Trigonal InAl6P6As from first principles

This crystal was modelled from GaAl6P6As (R3m; itself made from AlP by substitution) by replacing Ga by In.

HSE06: hybrid DFT (our DFT code), gave the structure
r2SCAN: meta-GGA DFT (our DFT code), relaxed for itself
PET-MAD-S 1.6: machine-learned potential, relaxed for itself

Computing times, on virtual CPUs of a shared AMD EPYC server
Method | k-points | One run
HSE06 (our DFT code) | 4×4×4 | 89 s on 2 CPUs
r2SCAN (our DFT code) | 8×8×8 | 2.8 min on 1 CPU
revPBE0 (our DFT code) | 4×4×4 | 2.4 min on 2 CPUs
PET-MAD-S 1.6 | n/a | under 1 s on 1 CPU
One run is the wall time to compute the 14-atom cell from scratch, at fixed geometry with those k-points, plus any analysis of its bands, orbitals and charges, which differs between methods. Semilocal runs correct the energies, forces and stresses of HSE06 (our DFT code) and revPBE0 (our DFT code) for a coarse k-mesh, and a single run's time leaves them out.

The formation energy's elemental references include orthorhombic P. The HSE06 k-mesh is coarse, which can put its gap about 0.05 eV off.

The crystal is trigonal, R3m (No. 160, hexagonal axes), with a = 3.934 Å, c = 67.536 Å. Its sites are Al 3a (0, 0, 0.9984), 3a (0, 0, 0.4303), 3a (0, 0, 0.1433), 3a (0, 0, 0.8564), 3a (0, 0, 0.5722), 3a (0, 0, 0.2853); P 3a (0, 0, 0.6762), 3a (0, 0, 0.3954), 3a (0, 0, 0.1082), 3a (0, 0, 0.8213), 3a (0, 0, 0.2501), 3a (0, 0, 0.9632); In 3a (0, 0, 0.7140); As 3a (0, 0, 0.5358).

Property | Method and value
Band gap (eV) | HSE06 gives 1.81, r2SCAN gives 1.45
Formation energy (eV/atom) | HSE06 gives −0.647, r2SCAN gives −0.662, PET-MAD-S 1.6 gives −0.652
Volume per atom (Å³) | HSE06 gives 21.55, r2SCAN gives 21.57, PET-MAD-S 1.6 gives 21.56
Bulk modulus (GPa) | PET-MAD-S 1.6 gives 75

In HSE06 the gap is indirect. revPBE0 typically makes a semiconductor's gap 0.6 eV too wide. The hybrid revPBE0 in our DFT code disagrees on the band gap, giving 2.57 eV. HLE16 in the program VASP disagrees on the band gap, giving 2.44 eV. mBJ in the program VASP has no result, as it failed a test of convergence.

At 0 K, HSE06 finds no imaginary vibration at the zone centre.